Relaxed structures: W2RuCuAl4

In W2RuCuAl4, one Al atom in 16 (next to 6 Al, 2 Cu and 4 W) was replaced by Si or Zn. All runs used one cell of 32 atoms, in which the atoms and the lattice relaxed.

W2RuCuAl4 (Pmm2), relaxed in r2SCAN:
{"group": "Pmm2", "cell": {"a": 2.937, "b": 4.345, "c": 8.92}, "sites": [["Al", "1b", 0, 0.5, 0.2323], ["Al", "1c", 0.5, 0, 0.285], ["Al", "1c", 0.5, 0, 0.7554], ["Al", "1d", 0.5, 0.5, 0.9625], ["Cu", "1a", 0, 0, 0.5296], ["Ru", "1b", 0, 0.5, 0.7317], ["W", "1a", 0, 0, 0.0188], ["W", "1d", 0.5, 0.5, 0.4847]]}

W2RuCuAl4 (Pmm2), relaxed in PBEsol:
{"group": "Pmm2", "cell": {"a": 2.935, "b": 4.33, "c": 8.903}, "sites": [["Al", "1a", 0, 0, 0.2324], ["Al", "1c", 0.5, 0, 0.9626], ["Al", "1d", 0.5, 0.5, 0.285], ["Al", "1d", 0.5, 0.5, 0.7555], ["Cu", "1b", 0, 0.5, 0.5299], ["Ru", "1a", 0, 0, 0.731], ["W", "1b", 0, 0.5, 0.0189], ["W", "1c", 0.5, 0, 0.4848]]}

W2RuCuAl4 (Pmm2), relaxed in r2SCAN+SOC:
{"group": "Pmm2", "cell": {"a": 2.935, "b": 4.346, "c": 8.922}, "sites": [["Al", "1b", 0, 0.5, 0.2319], ["Al", "1c", 0.5, 0, 0.2852], ["Al", "1c", 0.5, 0, 0.7557], ["Al", "1d", 0.5, 0.5, 0.9624], ["Cu", "1a", 0, 0, 0.5297], ["Ru", "1b", 0, 0.5, 0.7315], ["W", "1a", 0, 0, 0.0191], ["W", "1d", 0.5, 0.5, 0.4845]]}

W2RuCuAl4 (Pmm2), relaxed in HSE06:
{"group": "Pmm2", "cell": {"a": 2.934, "b": 4.345, "c": 8.916}, "sites": [["Al", "1a", 0, 0, 0.234], ["Al", "1c", 0.5, 0, 0.9612], ["Al", "1d", 0.5, 0.5, 0.2845], ["Al", "1d", 0.5, 0.5, 0.7556], ["Cu", "1b", 0, 0.5, 0.53], ["Ru", "1a", 0, 0, 0.7315], ["W", "1b", 0, 0.5, 0.0184], ["W", "1c", 0.5, 0, 0.4847]]}

W2RuCuAl4 (Pmm2), relaxed in HISS:
{"group": "Pmm2", "cell": {"a": 2.92, "b": 4.338, "c": 8.88}, "sites": [["Al", "1b", 0, 0.5, 0.234], ["Al", "1c", 0.5, 0, 0.2846], ["Al", "1c", 0.5, 0, 0.7554], ["Al", "1d", 0.5, 0.5, 0.9611], ["Cu", "1a", 0, 0, 0.5302], ["Ru", "1b", 0, 0.5, 0.732], ["W", "1a", 0, 0, 0.0178], ["W", "1d", 0.5, 0.5, 0.485]]}

Si substituting for Al (next to 6 Al, 2 Cu and 4 W) in W2RuCuAl4 (Pmm2), 1 in 16, relaxed in r2SCAN:
{"group": "Fmm2", "cell": {"a": 8.64, "b": 11.774, "c": 17.809}, "sites": [["Al", "4a", 0, 0, 0.2323], ["Al", "4a", 0, 0, 0.4993], ["Al", "4a", 0, 0, 0.9952], ["Al", "8b", 0.25, 0.25, 0.3938], ["Al", "8c", 0, 0.2469, 0.2319], ["Al", "8c", 0, 0.248, 0.9958], ["Al", "8d", 0.2498, 0, 0.8947], ["Al", "16e", 0.2473, 0.1258, 0.7594], ["Cu", "8c", 0, 0.1201, 0.11], ["Cu", "8c", 0, 0.1323, 0.6089], ["Ru", "16e", 0.2499, 0.125, 0.5095], ["Si", "4a", 0, 0, 0.7347], ["W", "8b", 0.25, 0.25, 0.1331], ["W", "8c", 0, 0.122, 0.3656], ["W", "8c", 0, 0.1228, 0.8624], ["W", "8d", 0.2409, 0, 0.6352]]}

Si substituting for Al (next to 6 Al, 2 Cu and 4 W) in W2RuCuAl4 (Pmm2), 1 in 16, relaxed in PBEsol:
{"group": "Fmm2", "cell": {"a": 8.612, "b": 11.768, "c": 17.773}, "sites": [["Al", "4a", 0, 0, 0.2326], ["Al", "4a", 0, 0, 0.4989], ["Al", "4a", 0, 0, 0.9948], ["Al", "8b", 0.25, 0.25, 0.3939], ["Al", "8c", 0, 0.2471, 0.2316], ["Al", "8c", 0, 0.2479, 0.9961], ["Al", "8d", 0.2498, 0, 0.8944], ["Al", "16e", 0.2474, 0.1258, 0.7593], ["Cu", "8c", 0, 0.1197, 0.11], ["Cu", "8c", 0, 0.1315, 0.6089], ["Ru", "16e", 0.2498, 0.1249, 0.5099], ["Si", "4a", 0, 0, 0.7348], ["W", "8b", 0.25, 0.25, 0.133], ["W", "8c", 0, 0.123, 0.3655], ["W", "8c", 0, 0.1238, 0.8623], ["W", "8d", 0.241, 0, 0.6351]]}

Si substituting for Al (next to 6 Al, 2 Cu and 4 W) in W2RuCuAl4 (Pmm2), 1 in 16, relaxed in r2SCAN+SOC:
{"group": "Fmm2", "cell": {"a": 8.641, "b": 11.772, "c": 17.81}, "sites": [["Al", "4a", 0, 0, 0.2319], ["Al", "4a", 0, 0, 0.4997], ["Al", "4a", 0, 0, 0.9954], ["Al", "8b", 0.25, 0.25, 0.3937], ["Al", "8c", 0, 0.2468, 0.232], ["Al", "8c", 0, 0.248, 0.9955], ["Al", "8d", 0.2497, 0, 0.895], ["Al", "16e", 0.2472, 0.1257, 0.7595], ["Cu", "8c", 0, 0.1205, 0.11], ["Cu", "8c", 0, 0.1326, 0.6089], ["Ru", "16e", 0.2499, 0.125, 0.5096], ["Si", "4a", 0, 0, 0.7341], ["W", "8b", 0.25, 0.25, 0.1332], ["W", "8c", 0, 0.1211, 0.3656], ["W", "8c", 0, 0.1222, 0.8622], ["W", "8d", 0.241, 0, 0.6352]]}

Si substituting for Al (next to 6 Al, 2 Cu and 4 W) in W2RuCuAl4 (Pmm2), 1 in 16, relaxed in HSE06 (doubtful: the cells may differ in a second way, such as a distortion that only some of them made, so their differences needn't come from the stated change):
{"group": "Fmm2", "cell": {"a": 8.658, "b": 11.762, "c": 17.78}, "sites": [["Al", "4a", 0, 0, 0.231], ["Al", "4a", 0, 0, 0.5009], ["Al", "4a", 0, 0, 0.9979], ["Al", "8b", 0.25, 0.25, 0.3934], ["Al", "8c", 0, 0.2476, 0.2328], ["Al", "8c", 0, 0.2482, 0.9947], ["Al", "8d", 0.2498, 0, 0.3961], ["Al", "16e", 0.2478, 0.1258, 0.7589], ["Cu", "8c", 0, 0.1231, 0.11], ["Cu", "8c", 0, 0.1334, 0.6087], ["Ru", "16e", 0.2499, 0.1253, 0.0092], ["Si", "4a", 0, 0, 0.7322], ["W", "8b", 0.25, 0.25, 0.1334], ["W", "8c", 0, 0.1167, 0.8627], ["W", "8c", 0, 0.117, 0.366], ["W", "8d", 0.2415, 0, 0.635]]}

Si substituting for Al (next to 6 Al, 2 Cu and 4 W) in W2RuCuAl4 (Pmm2), 1 in 16, relaxed in HISS (doubtful: the cells may differ in a second way, such as a distortion that only some of them made, so their differences needn't come from the stated change):
{"group": "Fmm2", "cell": {"a": 8.65, "b": 11.709, "c": 17.702}, "sites": [["Al", "4a", 0, 0, 0.2304], ["Al", "4a", 0, 0, 0.5014], ["Al", "4a", 0, 0, 0.9986], ["Al", "8b", 0.25, 0.25, 0.3932], ["Al", "8c", 0, 0.2478, 0.2332], ["Al", "8c", 0, 0.2485, 0.9944], ["Al", "8d", 0.2497, 0, 0.3963], ["Al", "16e", 0.248, 0.1258, 0.759], ["Cu", "8c", 0, 0.1241, 0.1099], ["Cu", "8c", 0, 0.1338, 0.6088], ["Ru", "16e", 0.2499, 0.1254, 0.0088], ["Si", "4a", 0, 0, 0.7313], ["W", "8b", 0.25, 0.25, 0.1334], ["W", "8c", 0, 0.1145, 0.863], ["W", "8c", 0, 0.1151, 0.3662], ["W", "8d", 0.2419, 0, 0.6349]]}

Zn substituting for Al (next to 6 Al, 2 Cu and 4 W) in W2RuCuAl4 (Pmm2), 1 in 16, relaxed in r2SCAN (doubtful: the cells may differ in a second way, such as a distortion that only some of them made, so their differences needn't come from the stated change):
{"group": "Fmm2", "cell": {"a": 8.689, "b": 11.767, "c": 17.829}, "sites": [["Al", "4a", 0, 0, 0.0012], ["Al", "4a", 0, 0, 0.2295], ["Al", "4a", 0, 0, 0.5008], ["Al", "8b", 0.25, 0.25, 0.3913], ["Al", "8c", 0, 0.249, 0.4952], ["Al", "8c", 0, 0.2494, 0.2356], ["Al", "8d", 0.2498, 0, 0.3957], ["Al", "16e", 0.2472, 0.1227, 0.7581], ["Cu", "8c", 0, 0.1272, 0.6114], ["Cu", "8c", 0, 0.1315, 0.1103], ["Ru", "16e", 0.2497, 0.1259, 0.0087], ["W", "8b", 0.25, 0.25, 0.1332], ["W", "8c", 0, 0.1155, 0.8669], ["W", "8c", 0, 0.1159, 0.3658], ["W", "8d", 0.2475, 0, 0.1305], ["Zn", "4a", 0, 0, 0.7294]]}

Zn substituting for Al (next to 6 Al, 2 Cu and 4 W) in W2RuCuAl4 (Pmm2), 1 in 16, relaxed in PBEsol (doubtful: the cells may differ in a second way, such as a distortion that only some of them made, so their differences needn't come from the stated change):
{"group": "Fmm2", "cell": {"a": 8.656, "b": 11.758, "c": 17.794}, "sites": [["Al", "4a", 0, 0, 0.001], ["Al", "4a", 0, 0, 0.2301], ["Al", "4a", 0, 0, 0.5003], ["Al", "8b", 0.25, 0.25, 0.3915], ["Al", "8c", 0, 0.249, 0.4953], ["Al", "8c", 0, 0.2495, 0.2353], ["Al", "8d", 0.2496, 0, 0.3954], ["Al", "16e", 0.2471, 0.1227, 0.758], ["Cu", "8c", 0, 0.1267, 0.6113], ["Cu", "8c", 0, 0.1311, 0.1101], ["Ru", "16e", 0.2497, 0.1258, 0.0091], ["W", "8b", 0.25, 0.25, 0.1331], ["W", "8c", 0, 0.1168, 0.8667], ["W", "8c", 0, 0.1175, 0.3658], ["W", "8d", 0.2475, 0, 0.1306], ["Zn", "4a", 0, 0, 0.7299]]}

Zn substituting for Al (next to 6 Al, 2 Cu and 4 W) in W2RuCuAl4 (Pmm2), 1 in 16, relaxed in r2SCAN+SOC (doubtful: the cells may differ in a second way, such as a distortion that only some of them made, so their differences needn't come from the stated change):
{"group": "Fmm2", "cell": {"a": 8.688, "b": 11.76, "c": 17.836}, "sites": [["Al", "4a", 0, 0, 0.0007], ["Al", "4a", 0, 0, 0.23], ["Al", "4a", 0, 0, 0.5001], ["Al", "8b", 0.25, 0.25, 0.3916], ["Al", "8c", 0, 0.249, 0.4953], ["Al", "8c", 0, 0.2495, 0.2352], ["Al", "8d", 0.2498, 0, 0.3955], ["Al", "16e", 0.2474, 0.1228, 0.7583], ["Cu", "8c", 0, 0.1264, 0.6114], ["Cu", "8c", 0, 0.1309, 0.1102], ["Ru", "16e", 0.2497, 0.1258, 0.0088], ["W", "8b", 0.25, 0.25, 0.1332], ["W", "8c", 0, 0.1165, 0.8667], ["W", "8c", 0, 0.117, 0.3657], ["W", "8d", 0.2474, 0, 0.1307], ["Zn", "4a", 0, 0, 0.7296]]}

Zn substituting for Al (next to 6 Al, 2 Cu and 4 W) in W2RuCuAl4 (Pmm2), 1 in 16, relaxed in HSE06 (doubtful: the cells may differ in a second way, such as a distortion that only some of them made, so their differences needn't come from the stated change):
{"group": "Fmm2", "cell": {"a": 8.698, "b": 11.769, "c": 17.819}, "sites": [["Al", "4a", 0, 0, 0.0017], ["Al", "4a", 0, 0, 0.2286], ["Al", "4a", 0, 0, 0.5014], ["Al", "8b", 0.25, 0.25, 0.3916], ["Al", "8c", 0, 0.2491, 0.4949], ["Al", "8c", 0, 0.2497, 0.2364], ["Al", "8d", 0.2498, 0, 0.8968], ["Al", "16e", 0.2474, 0.1228, 0.7574], ["Cu", "8c", 0, 0.128, 0.6108], ["Cu", "8c", 0, 0.1321, 0.1099], ["Ru", "16e", 0.2498, 0.1261, 0.0086], ["W", "8b", 0.25, 0.25, 0.1334], ["W", "8c", 0, 0.1124, 0.3661], ["W", "8c", 0, 0.113, 0.8676], ["W", "8d", 0.2474, 0, 0.1303], ["Zn", "4a", 0, 0, 0.7293]]}

Zn substituting for Al (next to 6 Al, 2 Cu and 4 W) in W2RuCuAl4 (Pmm2), 1 in 16, relaxed in HISS (doubtful: the cells may differ in a second way, such as a distortion that only some of them made, so their differences needn't come from the stated change):
{"group": "Fmm2", "cell": {"a": 8.687, "b": 11.706, "c": 17.761}, "sites": [["Al", "4a", 0, 0, 0.0015], ["Al", "4a", 0, 0, 0.2285], ["Al", "4a", 0, 0, 0.5012], ["Al", "8b", 0.25, 0.25, 0.3917], ["Al", "8c", 0, 0.2491, 0.4949], ["Al", "8c", 0, 0.2498, 0.2363], ["Al", "8d", 0.2497, 0, 0.8968], ["Al", "16e", 0.2474, 0.1228, 0.7575], ["Cu", "8c", 0, 0.1276, 0.6106], ["Cu", "8c", 0, 0.1317, 0.1097], ["Ru", "16e", 0.2499, 0.126, 0.0085], ["W", "8b", 0.25, 0.25, 0.1333], ["W", "8c", 0, 0.1123, 0.3662], ["W", "8c", 0, 0.1129, 0.8678], ["W", "8d", 0.2478, 0, 0.1304], ["Zn", "4a", 0, 0, 0.7295]]}
